Relaxed structures: La3YGa4

One point defect at a time was put into La3YGa4: La-on-Y antisite; Ga-on-La antisite (8-fold site); C interstitial. The perfect cell has 32 atoms. Its lattice was held, and the atoms relaxed.

A neutral La-on-Y antisite in La3YGa4 (P4/mmm), 32-atom cell, relaxed in r2SCAN:
{"group": "I4/mmm", "cell": {"a": 7.421, "c": 29.927}, "sites": [["Ga", "16m", 0.2377, 0.2377, 0.1858], ["Ga", "16m", 0.2391, 0.2391, 0.4437], ["La", "2a", 0, 0, 0], ["La", "4d", 0, 0.5, 0.25], ["La", "4e", 0, 0, 0.1185], ["La", "4e", 0, 0, 0.2543], ["La", "4e", 0, 0, 0.3727], ["La", "8g", 0, 0.5, 0.1212], ["Y", "2b", 0, 0, 0.5], ["Y", "4c", 0, 0.5, 0]]}

A neutral La-on-Y antisite in La3YGa4 (P4/mmm), 32-atom cell, relaxed in PBEsol:
{"group": "I4/mmm", "cell": {"a": 7.312, "c": 29.48}, "sites": [["Ga", "16m", 0.2333, 0.2333, 0.1864], ["Ga", "16m", 0.2379, 0.2379, 0.443], ["La", "2a", 0, 0, 0], ["La", "4d", 0, 0.5, 0.25], ["La", "4e", 0, 0, 0.1179], ["La", "4e", 0, 0, 0.2565], ["La", "4e", 0, 0, 0.3712], ["La", "8g", 0, 0.5, 0.1218], ["Y", "2b", 0, 0, 0.5], ["Y", "4c", 0, 0.5, 0]]}

A neutral Ga-on-La antisite (8-fold site) in La3YGa4 (P4/mmm), 32-atom cell, relaxed in r2SCAN:
{"group": "I4/mmm", "cell": {"a": 7.421, "c": 29.927}, "sites": [["Ga", "2a", 0, 0, 0], ["Ga", "16m", 0.2241, 0.2241, 0.0582], ["Ga", "16m", 0.2455, 0.2455, 0.3065], ["La", "2b", 0, 0, 0.5], ["La", "4c", 0, 0.5, 0], ["La", "4e", 0, 0, 0.129], ["La", "4e", 0, 0, 0.3782], ["La", "8g", 0, 0.5, 0.1275], ["Y", "4d", 0, 0.5, 0.25], ["Y", "4e", 0, 0, 0.2495]]}

A neutral Ga-on-La antisite (8-fold site) in La3YGa4 (P4/mmm), 32-atom cell, relaxed in PBEsol:
{"group": "I4/mmm", "cell": {"a": 7.312, "c": 29.48}, "sites": [["Ga", "2a", 0, 0, 0], ["Ga", "16m", 0.2235, 0.2235, 0.0582], ["Ga", "16m", 0.2441, 0.2441, 0.3071], ["La", "2b", 0, 0, 0.5], ["La", "4c", 0, 0.5, 0], ["La", "4e", 0, 0, 0.1294], ["La", "4e", 0, 0, 0.3792], ["La", "8g", 0, 0.5, 0.1271], ["Y", "4d", 0, 0.5, 0.25], ["Y", "4e", 0, 0, 0.249]]}

A neutral C interstitial in La3YGa4 (P4/mmm), 32-atom cell, relaxed in r2SCAN:
{"group": "I4/mmm", "cell": {"a": 7.421, "c": 29.927}, "sites": [["C", "2b", 0, 0, 0.5], ["Ga", "4e", 0, 0, 0.0673], ["Ga", "4e", 0, 0, 0.1967], ["Ga", "4e", 0, 0, 0.3024], ["Ga", "4e", 0, 0, 0.4339], ["Ga", "8g", 0, 0.5, 0.066], ["Ga", "8g", 0, 0.5, 0.1962], ["La", "8h", 0.2462, 0.2462, 0.5], ["La", "16m", 0.2472, 0.2472, 0.3702], ["Y", "8f", 0.25, 0.25, 0.25]]}

A neutral C interstitial in La3YGa4 (P4/mmm), 32-atom cell, relaxed in PBEsol:
{"group": "I4/mmm", "cell": {"a": 7.312, "c": 29.48}, "sites": [["C", "2b", 0, 0, 0.5], ["Ga", "4e", 0, 0, 0.067], ["Ga", "4e", 0, 0, 0.1958], ["Ga", "4e", 0, 0, 0.3028], ["Ga", "4e", 0, 0, 0.4332], ["Ga", "8g", 0, 0.5, 0.0657], ["Ga", "8g", 0, 0.5, 0.1956], ["La", "8h", 0.2467, 0.2467, 0.5], ["La", "16m", 0.2472, 0.2472, 0.3704], ["Y", "8f", 0.25, 0.25, 0.25]]}
